Relaxed structures: Mg5CdO6

Films of Mg5CdO6 with (100) faces were cut to different thicknesses. Each has the bulk's composition, and bare surfaces. Indices refer to the conventional cell of the ordered crystal (C2/m). On the cubic axes of the simpler crystal in which Mg and Cd aren't told apart, (100) is of the type {110}. The in-plane lattice was held at the bulk's, and all atoms relaxed.

Mg5CdO6 (C2/m), relaxed in PBE (VASP):
{"group": "C2/m", "cell": {"a": 10.206, "b": 3.065, "c": 8.744, "beta": 115.0}, "sites": [["Cd", "2c", 0, 0, 0.5], ["Mg", "2a", 0, 0, 0], ["Mg", "4i", 0.1628, 0.5, 0.3256], ["Mg", "4i", 0.1714, 0.5, 0.8397], ["O", "4i", 0.0037, 0, 0.7647], ["O", "4i", 0.1666, 0.5, 0.0812], ["O", "4i", 0.1871, 0.5, 0.5975]]}

The (100) surface of Mg5CdO6 (C2/m), 4.6 Å film, relaxed in PBE (VASP):
12
Lattice="3.0649 0 0 0 8.7444 0 0 0 16.4617" pbc="T T F"
O 0 1.961 6.559
Mg 0 4.652 6.782
O 0 6.678 6.762
Mg 0 8.718 6.84
O 1.532 4.565 8.076
Cd 1.532 2.216 8.231
Mg 1.532 6.588 8.231
O 1.532 8.611 8.385
Mg 0 4.459 9.622
O 0 6.498 9.699
Mg 0 8.525 9.679
O 0 2.471 9.902

The (100) surface of Mg5CdO6 (C2/m), 9.2 Å film, relaxed in PBE (VASP):
24
Lattice="3.0649 0 0 0 8.7444 0 0 0 21.0867" pbc="T T F"
O 0 2.19 6.497
O 0 6.594 6.795
Mg 0 8.692 6.845
Mg 0 4.52 6.868
Cd 1.532 2.226 8.105
O 1.532 4.536 8.207
Mg 1.532 6.596 8.175
O 1.532 8.653 8.192
Mg 0 0.014 9.802
O 0 6.583 9.808
O 0 2.254 9.934
Mg 0 4.437 9.851
O 1.532 0.022 11.153
Mg 1.532 6.583 11.236
Mg 1.532 2.261 11.284
O 1.532 4.437 11.278
O 0 2.367 12.895
Mg 0 4.424 12.911
O 0 6.484 12.88
Cd 0 0.05 12.981
Mg 1.532 2.328 14.241
Mg 1.532 6.501 14.219
O 1.532 4.426 14.292
O 1.532 0.085 14.59

The (100) surface of Mg5CdO6 (C2/m), 13.9 Å film, relaxed in PBE (VASP):
36
Lattice="3.0649 0 0 0 8.7444 0 0 0 25.7116" pbc="T T F"
O 0 2.19 6.5
O 0 6.594 6.792
Mg 0 8.693 6.834
Mg 0 4.52 6.869
Cd 1.532 2.229 8.113
O 1.532 4.537 8.212
Mg 1.532 6.595 8.18
O 1.532 8.653 8.184
Mg 0 0.013 9.769
Mg 0 4.441 9.843
O 0 6.58 9.801
O 0 2.27 9.936
O 1.532 0.029 11.125
Mg 1.532 2.284 11.32
O 1.532 4.438 11.308
Mg 1.532 6.575 11.268
O 0 6.507 12.832
Cd 0 0.06 12.856
O 0 2.357 12.88
Mg 0 4.432 12.856
Mg 1.532 2.289 14.443
O 1.532 4.426 14.404
Mg 1.532 6.579 14.391
O 1.532 0.09 14.587
O 0 6.594 15.776
Mg 0 0.107 15.942
O 0 2.284 15.911
Mg 0 4.423 15.869
O 1.532 0.211 17.527
Mg 1.532 2.269 17.532
O 1.532 4.327 17.499
Cd 1.532 6.635 17.598
Mg 0 4.344 18.843
Mg 0 0.171 18.877
O 0 2.27 18.919
O 0 6.674 19.211
